Monoclinic FeCo4Ni4 from first principles

FeCo4Ni4 was built from FeNi8 (I4/mmm) by replacing 50% of the Ni by Co in an ordered pattern.

Structure relaxed by r2SCAN in the program VASP. Relaxed separately: PBEsol (VASP) and the machine-learned potential MACE-MPA-0.

Computing times, on virtual CPUs of a shared Intel Xeon server
Method | k-points | One run
r2SCAN (VASP) | 9×9×9 | not given
r2SCAN (GPAW) | 9×9×9 | 2.5 h on 8 CPUs
PBEsol (VASP) | 9×9×9 | not given
MS-B86bl (VASP) | 9×9×9 | not given
MACE-MPA-0 | n/a | under 1 s on 1 CPU
One run is the wall time to compute the 9-atom cell from scratch, at fixed geometry with those k-points, plus any analysis of its bands, orbitals and charges, which differs between methods.

r2SCAN tends to overstate a metal's moments. The density of states is a broadened average over interpolated bands, and can be 20% or more from the value at the Fermi level itself. The spins were started parallel, and another order may lie lower.

Property | Method and value
Formation energy (eV/atom) | r2SCAN gives −0.022, PBEsol gives −0.003, MACE-MPA-0 gives −0.009
Spin moment per atom (μB) | r2SCAN gives 1.42, PBEsol gives 1.28
Volume per atom (Å³) | r2SCAN gives 10.75, PBEsol gives 10.46, MACE-MPA-0 gives 11.06
Bulk modulus (GPa) | MACE-MPA-0 gives 202
Density of states within 0.4 eV of E_F (states/eV per atom) | r2SCAN gives 0.96, PBEsol gives 1.16

It has no band gap in r2SCAN, and the states at the Fermi level are mainly Co d and Ni d.

At 0 K, MACE-MPA-0 finds no imaginary vibration in a supercell of 72 atoms. Its r2SCAN energy of mixing from FeNi8 and FeCo8 in the I4/mmm structure is +24 meV/atom.

The crystal is monoclinic (Cm). Its primitive cell in POSCAR format:
FeCo4Ni4
1.0
-3.6728 3.7034 1.7762
3.6728 -3.7034 1.7762
3.6784 3.7089 -1.7762
Fe Co Ni
1 4 4
Direct
0.0019 0 0.0019
0.3307 0.3332 0.6639
0.3293 0.6676 0.9968
0.9992 0.3351 0.3344
0.3374 0.9978 0.3353
0.6692 0.6683 0.3376
0.6664 0.3314 0.9978
0.0003 0.6665 0.6668
0.6655 0.0001 0.6656